Ba2PbBr3I3 (P-62c)

Ba2PbBr3I3 was modelled from BaBrI (P-62m) by replacing 33.3% of the Ba by Pb in an ordered pattern, then rearranging the Pb and Ba atoms into a pattern of space group P-62c.

How was it computed?
We optimised the atoms and lattice with plane-wave HSE06 in VASP, keeping the symmetry. For comparison we relaxed it with r2SCAN (VASP).

Computing times, on virtual CPUs of a shared Intel Xeon server
Method | k-points | One run
HSE06 (VASP) | 2×2×2 | 7.7 min on 16 CPUs
r2SCAN (VASP) | 3×3×2 | 7.2 min on 4 CPUs
ωB97X (VASP) | 2×2×1 | 4.1 min on 6 CPUs
One run is the wall time to compute the 18-atom cell from scratch, at fixed geometry with those k-points, plus any analysis of its bands, orbitals and charges, which differs between methods. Semilocal runs correct the energies, forces and stresses of HSE06 (VASP) for a coarse k-mesh, and a single run's time leaves them out.

A machine-learned potential finds that this structure, once disturbed, distorts and gains at least 14 meV per atom. Spin-orbit coupling is left out of the properties listed below, though the crystal holds I and Pb. The formation energy's elemental references include the Br2 molecule and the I2 molecule. The HSE06 k-mesh is coarse, which can put its gap about 0.05 eV off.

Where are the atoms?
The crystal is hexagonal (P-62c). Its primitive cell in POSCAR format:
Ba2PbBr3I3
1.0
8.5721 0 0
-4.286 7.4236 0
0 0 10.1852
Br I Ba Pb
6 6 4 2
Direct
0.7356 0.9851 0.25
0.7505 0.0149 0.75
0.2495 0.2644 0.25
0.2644 0.2495 0.75
0.0149 0.7505 0.25
0.9851 0.7356 0.75
0.4143 0 0
0.4143 0 0.5
0.5857 0.5857 0
0.5857 0.5857 0.5
0 0.4143 0
0 0.4143 0.5
0 0 0
0 0 0.5
0.3333 0.6667 0.75
0.6667 0.3333 0.25
0.3333 0.6667 0.25
0.6667 0.3333 0.75

What does the calculation predict?
Method | Band gap (eV) | Formation energy (eV/atom) | Volume per atom (Å³) | Harmonic-mean electron mass (m_e)
HSE06 | 3.02 | −1.825 | 36.01 | n/a
r2SCAN | 2.51 | −1.986 | 36.11 | 0.467

In HSE06 the gap is indirect; the valence edge is mainly I p and Br p; the conduction edge is mainly Pb p. ωB97X typically makes a semiconductor's gap 4.2 eV too wide. The hybrid ωB97X in the program VASP disagrees on the band gap, giving 7.80 eV.

What is known of its stability?
At 0 K, the machine-learned potential PET-OMAD-S finds it unstable, with imaginary vibration at the zone centre (down to 44i cm⁻¹).